Relaxed structures: Cd5S3Te2

A uniaxial stress strained Cd5S3Te2 along [001]. Positive strain is tensile. The atoms and the rest of the lattice relaxed, so that the only stress is the imposed one.

Cd5S3Te2 (I-4m2), relaxed in HSE06 (our DFT code):
{"group": "I-4m2", "cell": {"a": 4.373, "c": 30.431}, "sites": [["Cd", "2a", 0, 0, 0], ["Cd", "4e", 0, 0, 0.2054], ["Cd", "4e", 0, 0, 0.3847], ["S", "2d", 0, 0.5, 0.75], ["S", "4f", 0, 0.5, 0.1606], ["Te", "4f", 0, 0.5, 0.5576]]}

Cd5S3Te2 (I-4m2), relaxed in optB88-vdW (VASP):
{"group": "I-4m2", "cell": {"a": 4.406, "c": 30.456}, "sites": [["Cd", "2a", 0, 0, 0], ["Cd", "4e", 0, 0, 0.2056], ["Cd", "4e", 0, 0, 0.3844], ["S", "2d", 0, 0.5, 0.75], ["S", "4f", 0, 0.5, 0.1609], ["Te", "4f", 0, 0.5, 0.5578]]}

Cd5S3Te2 (I-4m2), relaxed in rev-vdW-DF2 (CP2K):
{"group": "I-4m2", "cell": {"a": 4.421, "c": 30.59}, "sites": [["Cd", "2a", 0, 0, 0], ["Cd", "4e", 0, 0, 0.2056], ["Cd", "4e", 0, 0, 0.3842], ["S", "2d", 0, 0.5, 0.75], ["S", "4f", 0, 0.5, 0.1609], ["Te", "4f", 0, 0.5, 0.5579]]}

Cd5S3Te2 (I-4m2), -0.75% uniaxial strain along [001], relaxed in HSE06 (our DFT code):
{"group": "I-4m2", "cell": {"a": 4.386, "c": 30.205}, "sites": [["Cd", "2a", 0, 0, 0], ["Cd", "4e", 0, 0, 0.2055], ["Cd", "4e", 0, 0, 0.3845], ["S", "2d", 0, 0.5, 0.75], ["S", "4f", 0, 0.5, 0.1607], ["Te", "4f", 0, 0.5, 0.5577]]}

Cd5S3Te2 (I-4m2), -0.75% uniaxial strain along [001], relaxed in PBEsol (our DFT code):
{"group": "I-4m2", "cell": {"a": 4.346, "c": 29.784}, "sites": [["Cd", "2b", 0, 0, 0.5], ["Cd", "4e", 0, 0, 0.1158], ["Cd", "4e", 0, 0, 0.2944], ["S", "2c", 0, 0.5, 0.25], ["S", "4f", 0, 0.5, 0.6609], ["Te", "4f", 0, 0.5, 0.0578]]}

Cd5S3Te2 (I-4m2), -0.75% uniaxial strain along [001], relaxed in r2SCAN (our DFT code):
{"group": "I-4m2", "cell": {"a": 4.396, "c": 29.962}, "sites": [["Cd", "2a", 0, 0, 0], ["Cd", "4e", 0, 0, 0.2058], ["Cd", "4e", 0, 0, 0.3839], ["S", "2d", 0, 0.5, 0.75], ["S", "4f", 0, 0.5, 0.1612], ["Te", "4f", 0, 0.5, 0.558]]}

Cd5S3Te2 (I-4m2), -0.75% uniaxial strain along [001], relaxed in optB88-vdW (VASP):
{"group": "I-4m2", "cell": {"a": 4.419, "c": 30.225}, "sites": [["Cd", "2a", 0, 0, 0], ["Cd", "4e", 0, 0, 0.2057], ["Cd", "4e", 0, 0, 0.3842], ["S", "2d", 0, 0.5, 0.75], ["S", "4f", 0, 0.5, 0.1611], ["Te", "4f", 0, 0.5, 0.5579]]}

Cd5S3Te2 (I-4m2), -0.75% uniaxial strain along [001], relaxed in rev-vdW-DF2 (CP2K):
{"group": "I-4m2", "cell": {"a": 4.434, "c": 30.356}, "sites": [["Cd", "2a", 0, 0, 0], ["Cd", "4e", 0, 0, 0.2057], ["Cd", "4e", 0, 0, 0.384], ["S", "2d", 0, 0.5, 0.75], ["S", "4f", 0, 0.5, 0.1611], ["Te", "4f", 0, 0.5, 0.558]]}

Cd5S3Te2 (I-4m2), -1.5% uniaxial strain along [001], relaxed in HSE06 (our DFT code):
{"group": "I-4m2", "cell": {"a": 4.399, "c": 29.977}, "sites": [["Cd", "2a", 0, 0, 0], ["Cd", "4e", 0, 0, 0.2056], ["Cd", "4e", 0, 0, 0.3843], ["S", "2d", 0, 0.5, 0.75], ["S", "4f", 0, 0.5, 0.1609], ["Te", "4f", 0, 0.5, 0.5578]]}

Cd5S3Te2 (I-4m2), -1.5% uniaxial strain along [001], relaxed in PBEsol (our DFT code):
{"group": "I-4m2", "cell": {"a": 4.359, "c": 29.559}, "sites": [["Cd", "2a", 0, 0, 0], ["Cd", "4e", 0, 0, 0.2057], ["Cd", "4e", 0, 0, 0.384], ["S", "2d", 0, 0.5, 0.75], ["S", "4f", 0, 0.5, 0.1611], ["Te", "4f", 0, 0.5, 0.5579]]}

Cd5S3Te2 (I-4m2), -1.5% uniaxial strain along [001], relaxed in r2SCAN (our DFT code):
{"group": "I-4m2", "cell": {"a": 4.409, "c": 29.735}, "sites": [["Cd", "2a", 0, 0, 0], ["Cd", "4e", 0, 0, 0.2059], ["Cd", "4e", 0, 0, 0.3837], ["S", "2d", 0, 0.5, 0.75], ["S", "4f", 0, 0.5, 0.1614], ["Te", "4f", 0, 0.5, 0.5582]]}

Cd5S3Te2 (I-4m2), -1.5% uniaxial strain along [001], relaxed in optB88-vdW (VASP):
{"group": "I-4m2", "cell": {"a": 4.433, "c": 29.997}, "sites": [["Cd", "2b", 0, 0, 0.5], ["Cd", "4e", 0, 0, 0.116], ["Cd", "4e", 0, 0, 0.2942], ["S", "2c", 0, 0.5, 0.25], ["S", "4f", 0, 0.5, 0.6612], ["Te", "4f", 0, 0.5, 0.058]]}

Cd5S3Te2 (I-4m2), -1.5% uniaxial strain along [001], relaxed in rev-vdW-DF2 (CP2K):
{"group": "I-4m2", "cell": {"a": 4.448, "c": 30.127}, "sites": [["Cd", "2a", 0, 0, 0], ["Cd", "4e", 0, 0, 0.2058], ["Cd", "4e", 0, 0, 0.3837], ["S", "2d", 0, 0.5, 0.75], ["S", "4f", 0, 0.5, 0.1613], ["Te", "4f", 0, 0.5, 0.5581]]}

Cd5S3Te2 (I-4m2), -2.25% uniaxial strain along [001], relaxed in HSE06 (our DFT code):
{"group": "I-4m2", "cell": {"a": 4.413, "c": 29.748}, "sites": [["Cd", "2a", 0, 0, 0], ["Cd", "4e", 0, 0, 0.2057], ["Cd", "4e", 0, 0, 0.3841], ["S", "2d", 0, 0.5, 0.75], ["S", "4f", 0, 0.5, 0.1611], ["Te", "4f", 0, 0.5, 0.5579]]}

Cd5S3Te2 (I-4m2), -2.25% uniaxial strain along [001], relaxed in PBEsol (our DFT code):
{"group": "I-4m2", "cell": {"a": 4.372, "c": 29.334}, "sites": [["Cd", "2a", 0, 0, 0], ["Cd", "4e", 0, 0, 0.2058], ["Cd", "4e", 0, 0, 0.3838], ["S", "2d", 0, 0.5, 0.75], ["S", "4f", 0, 0.5, 0.1613], ["Te", "4f", 0, 0.5, 0.5581]]}

Cd5S3Te2 (I-4m2), -2.25% uniaxial strain along [001], relaxed in r2SCAN (our DFT code):
{"group": "I-4m2", "cell": {"a": 4.423, "c": 29.509}, "sites": [["Cd", "2a", 0, 0, 0], ["Cd", "4e", 0, 0, 0.206], ["Cd", "4e", 0, 0, 0.3835], ["S", "2d", 0, 0.5, 0.75], ["S", "4f", 0, 0.5, 0.1616], ["Te", "4f", 0, 0.5, 0.5583]]}

Cd5S3Te2 (I-4m2), -2.25% uniaxial strain along [001], relaxed in optB88-vdW (VASP):
{"group": "I-4m2", "cell": {"a": 4.446, "c": 29.769}, "sites": [["Cd", "2a", 0, 0, 0], ["Cd", "4e", 0, 0, 0.2059], ["Cd", "4e", 0, 0, 0.3838], ["S", "2d", 0, 0.5, 0.75], ["S", "4f", 0, 0.5, 0.1614], ["Te", "4f", 0, 0.5, 0.5581]]}

Cd5S3Te2 (I-4m2), -2.25% uniaxial strain along [001], relaxed in rev-vdW-DF2 (CP2K):
{"group": "I-4m2", "cell": {"a": 4.461, "c": 29.897}, "sites": [["Cd", "2a", 0, 0, 0], ["Cd", "4e", 0, 0, 0.2059], ["Cd", "4e", 0, 0, 0.3836], ["S", "2d", 0, 0.5, 0.75], ["S", "4f", 0, 0.5, 0.1614], ["Te", "4f", 0, 0.5, 0.5582]]}

Cd5S3Te2 (I-4m2), -2.25% uniaxial strain along [001], other dimensions held, relaxed in HSE06 (our DFT code):
{"group": "I-4m2", "cell": {"a": 4.373, "c": 29.748}, "sites": [["Cd", "2a", 0, 0, 0], ["Cd", "4e", 0, 0, 0.2056], ["Cd", "4e", 0, 0, 0.3842], ["S", "2d", 0, 0.5, 0.75], ["S", "4f", 0, 0.5, 0.161], ["Te", "4f", 0, 0.5, 0.5579]]}

Cd5S3Te2 (I-4m2), -2.25% uniaxial strain along [001], other dimensions held, relaxed in PBEsol (our DFT code):
{"group": "I-4m2", "cell": {"a": 4.333, "c": 29.334}, "sites": [["Cd", "2a", 0, 0, 0], ["Cd", "4e", 0, 0, 0.2057], ["Cd", "4e", 0, 0, 0.3838], ["S", "2d", 0, 0.5, 0.75], ["S", "4f", 0, 0.5, 0.1612], ["Te", "4f", 0, 0.5, 0.558]]}

Cd5S3Te2 (I-4m2), -2.25% uniaxial strain along [001], other dimensions held, relaxed in r2SCAN (our DFT code):
{"group": "I-4m2", "cell": {"a": 4.383, "c": 29.509}, "sites": [["Cd", "2a", 0, 0, 0], ["Cd", "4e", 0, 0, 0.2059], ["Cd", "4e", 0, 0, 0.3836], ["S", "2d", 0, 0.5, 0.75], ["S", "4f", 0, 0.5, 0.1615], ["Te", "4f", 0, 0.5, 0.5582]]}

Cd5S3Te2 (I-4m2), -2.25% uniaxial strain along [001], other dimensions held, relaxed in optB88-vdW (VASP):
{"group": "I-4m2", "cell": {"a": 4.406, "c": 29.769}, "sites": [["Cd", "2b", 0, 0, 0.5], ["Cd", "4e", 0, 0, 0.1161], ["Cd", "4e", 0, 0, 0.2942], ["S", "2c", 0, 0.5, 0.25], ["S", "4f", 0, 0.5, 0.6613], ["Te", "4f", 0, 0.5, 0.0581]]}

Cd5S3Te2 (I-4m2), -2.25% uniaxial strain along [001], other dimensions held, relaxed in rev-vdW-DF2 (CP2K):
{"group": "I-4m2", "cell": {"a": 4.421, "c": 29.897}, "sites": [["Cd", "2a", 0, 0, 0], ["Cd", "4e", 0, 0, 0.2058], ["Cd", "4e", 0, 0, 0.3837], ["S", "2d", 0, 0.5, 0.75], ["S", "4f", 0, 0.5, 0.1613], ["Te", "4f", 0, 0.5, 0.5581]]}
